Crystal record: SrCaSb (I4/mmm)

The starting structure is a calculated one from the Alexandria database (agm005676750).

Structure relaxed by r2SCAN in our DFT code. Also run on that structure: the hybrid HSE06 (VASP). Relaxed separately: PBEsol (our DFT code) and the machine-learned potential MACE-MPA-0.

Computing times, on virtual CPUs of a shared AMD EPYC server
Method | k-points | One run
r2SCAN (our DFT code) | 5×5×5 | 33 s on 1 CPU
r2SCAN (VASP) | 5×5×5 | not given
PBEsol (our DFT code) | 5×5×5 | 18 s on 1 CPU
r2SCAN+D3(BJ)+SOC (our DFT code) | 5×5×5 | 47 s on 1 CPU
TASK (VASP) | 5×5×5 | not given
HSE12s (our DFT code) | 3×3×3 | 32 s on 1 CPU
HSE06 (VASP) | 3×3×3 | not given
MACE-MPA-0 | n/a | under 1 s on 1 CPU
One run is the wall time to compute the 6-atom cell from scratch, at fixed geometry with those k-points, plus any analysis of its bands, orbitals and charges, which differs between methods.

Spin-orbit coupling is left out of the properties listed below, though the crystal holds Sb.

The crystal is tetragonal (I4/mmm). Its primitive cell in POSCAR format:
SrCaSb
1.0
0 4.8929 0
4.8929 0 0
2.4465 2.4465 -8.669
Ca Sr Sb
2 2 2
Direct
0.5 0 0
0 0.5 0
0.1742 0.1742 0.6516
0.8258 0.8258 0.3484
0.3693 0.3693 0.2613
0.6307 0.6307 0.7387

Band gap (eV): r2SCAN gives 0.36, HSE06 gives 0.64, PBEsol gives 0.00
Formation energy (eV/atom): r2SCAN gives −1.121, PBEsol gives −0.955, MACE-MPA-0 gives −0.916
Volume per atom (Å³): r2SCAN gives 34.59, PBEsol gives 33.33, MACE-MPA-0 gives 34.79
Bulk modulus (GPa): PBEsol gives 34, MACE-MPA-0 gives 34
Harmonic-mean hole mass (m_e): r2SCAN gives 1.50
Shear modulus (GPa): PBEsol gives 26, MACE-MPA-0 gives 23
Debye temperature from elasticity (K): PBEsol gives 254, MACE-MPA-0 gives 243
Highest TO phonon at Γ (cm⁻¹): PBEsol gives 213, MACE-MPA-0 gives 198

In r2SCAN the gap is nearly direct. TASK in the program VASP disagrees on the harmonic-mean hole mass, giving 4.55 m_e.

At 0 K, PBEsol finds no imaginary vibration at the zone centre.